Relaxed structures: Ga2TaSbO8

In Ga2TaSbO8, every Sb atom was replaced by As, Nb or Bi. Each began in the structure of Ga2TaSbO8, and the atoms and the lattice relaxed within its symmetry.

Ga2TaAsO8 (Cmmm), relaxed in PBEsol:
{"group": "Cmmm", "cell": {"a": 6.313, "b": 6.539, "c": 5.96}, "sites": [["As", "2c", 0, 0.5, 0.5], ["Ga", "4k", 0, 0, 0.2556], ["O", "4g", 0.1921, 0, 0], ["O", "4h", 0.2081, 0, 0.5], ["O", "8n", 0, 0.3115, 0.2645], ["Ta", "2b", 0, 0.5, 0]]}

Ga2TaNbO8 (Cmmm), relaxed in PBEsol:
{"group": "Cmmm", "cell": {"a": 6.48, "b": 6.691, "c": 6.032}, "sites": [["Ga", "4k", 0, 0, 0.2498], ["Nb", "2c", 0, 0.5, 0.5], ["O", "4g", 0.1957, 0, 0], ["O", "4h", 0.1961, 0, 0.5], ["O", "8n", 0, 0.3067, 0.2497], ["Ta", "2b", 0, 0.5, 0]]}

Ga2TaBiO8 (Cmmm), relaxed in PBEsol:
{"group": "Cmmm", "cell": {"a": 6.504, "b": 6.65, "c": 6.294}, "sites": [["Bi", "2c", 0, 0.5, 0.5], ["Ga", "4k", 0, 0, 0.2402], ["O", "4g", 0.1963, 0, 0], ["O", "4h", 0.1829, 0, 0.5], ["O", "8n", 0, 0.299, 0.2348], ["Ta", "2b", 0, 0.5, 0]]}

Ga2TaBiO8 (Cmmm), held on the lattice of Ga2TaSbO8, relaxed in r2SCAN:
{"group": "Cmmm", "cell": {"a": 6.42, "b": 6.611, "c": 6.118}, "sites": [["Bi", "2c", 0, 0.5, 0.5], ["Ga", "4k", 0, 0, 0.2423], ["O", "4g", 0.196, 0, 0], ["O", "4h", 0.1849, 0, 0.5], ["O", "8n", 0, 0.2968, 0.237], ["Ta", "2b", 0, 0.5, 0]]}

Ga2TaBiO8 (Cmmm), held on the lattice of Ga2TaSbO8, relaxed in PBEsol:
{"group": "Cmmm", "cell": {"a": 6.428, "b": 6.63, "c": 6.128}, "sites": [["Bi", "2c", 0, 0.5, 0.5], ["Ga", "4k", 0, 0, 0.2418], ["O", "4g", 0.196, 0, 0], ["O", "4h", 0.1837, 0, 0.5], ["O", "8n", 0, 0.2969, 0.2358], ["Ta", "2b", 0, 0.5, 0]]}
